Crystal record: LiPtHg2 (Fm-3m)

This crystal was built from LiPdHg2 (Fm-3m) by replacing Pd by Pt.

Method
The geometry is from PBE (420 eV cutoff) under symmetry constraints. Values from the machine-learned potential PET-OMat-S and r2SCAN follow a separate relaxation.

Computing times, on virtual CPUs of a shared Intel Xeon (Granite Rapids) server
Method | k-points | One run
PBE | 10×10×10 | 14 s on 1 CPU
r2SCAN | 10×10×10 | 16 s on 1 CPU
PET-OMat-S | n/a | under 1 s on 1 CPU
One run is the wall time to compute the 4-atom cell from scratch, at fixed geometry with those k-points, plus any analysis of its bands, orbitals and charges, which differs between methods.

The density of states is a broadened average over interpolated bands, and can be 20% or more from the value at the Fermi level itself. The Fermi velocity is from interpolated bands, which at times puts it 10 to 20% too low.

Properties
Property | PBE | PET-OMat-S | r2SCAN
Formation energy (eV/atom) | −0.279 | −0.273 | −0.308
Volume per atom (Å³) | 18.08 | 18.19 | 17.56
Bulk modulus (GPa) | 85 | 82 | 96
Density of states at E_F (states/eV per atom) | 0.34 | n/a | 0.31
Shear modulus (GPa) | 16 | 15 | 16
Highest phonon at Γ (cm⁻¹) | 259 | 253 | 267
Mean Fermi velocity (10⁵ m/s) | 10.0 | n/a | 10.8

It has no band gap in PBE.

Stability
At 0 K, PBE finds no imaginary vibration at the zone centre.

Structure
{"space_group": "Fm-3m (No. 225)", "abc_angstrom": [6.614, 6.614, 6.614], "angles": [90, 90, 90], "sites": [["Li", "4b", 0, 0, 0.5], ["Pt", "4a", 0, 0, 0], ["Hg", "8c", 0.25, 0.25, 0.25]]}